Relaxed structures: Cd2ZnTe3

In Cd2ZnTe3, every Te atom was replaced by S or Se. Each began in the structure of Cd2ZnTe3, and the atoms and the lattice relaxed within its symmetry.

Cd2ZnTe3 (P3m1), relaxed in WC (ABINIT):
{"group": "P3m1", "cell": {"a": 4.488, "c": 11.053}, "sites": [["Cd", "1a", 0, 0, 0.9956], ["Cd", "1c", "2/3", "1/3", 0.3419], ["Te", "1a", 0, 0, 0.2487], ["Te", "1b", "1/3", "2/3", 0.9032], ["Te", "1c", "2/3", "1/3", 0.5957], ["Zn", "1b", "1/3", "2/3", 0.665]]}

Cd2ZnTe3 (P3m1), relaxed in OFR2 (VASP):
{"group": "P3m1", "cell": {"a": 4.482, "c": 11.061}, "sites": [["Cd", "1a", 0, 0, 0.9956], ["Cd", "1c", "2/3", "1/3", 0.3422], ["Te", "1a", 0, 0, 0.2485], ["Te", "1b", "1/3", "2/3", 0.9026], ["Te", "1c", "2/3", "1/3", 0.5958], ["Zn", "1b", "1/3", "2/3", 0.6653]]}

Cd2ZnS3 (P3m1), relaxed in HSE06 (our DFT code):
{"group": "P3m1", "cell": {"a": 4.045, "c": 9.992}, "sites": [["Cd", "1a", 0, 0, 0.9943], ["Cd", "1c", "2/3", "1/3", 0.3431], ["S", "1a", 0, 0, 0.2479], ["S", "1b", "1/3", "2/3", 0.9008], ["S", "1c", "2/3", "1/3", 0.5974], ["Zn", "1b", "1/3", "2/3", 0.6666]]}

Cd2ZnSe3 (P3m1), relaxed in WC (ABINIT):
{"group": "P3m1", "cell": {"a": 4.188, "c": 10.35}, "sites": [["Cd", "1a", 0, 0, 0.9949], ["Cd", "1c", "2/3", "1/3", 0.3434], ["Se", "1a", 0, 0, 0.248], ["Se", "1b", "1/3", "2/3", 0.9008], ["Se", "1c", "2/3", "1/3", 0.5975], ["Zn", "1b", "1/3", "2/3", 0.6654]]}

Cd2ZnSe3 (P3m1), relaxed in OFR2 (VASP):
{"group": "P3m1", "cell": {"a": 4.184, "c": 10.36}, "sites": [["Cd", "1a", 0, 0, 0.995], ["Cd", "1c", "2/3", "1/3", 0.344], ["Se", "1a", 0, 0, 0.248], ["Se", "1b", "1/3", "2/3", 0.9], ["Se", "1c", "2/3", "1/3", 0.5979], ["Zn", "1b", "1/3", "2/3", 0.6651]]}
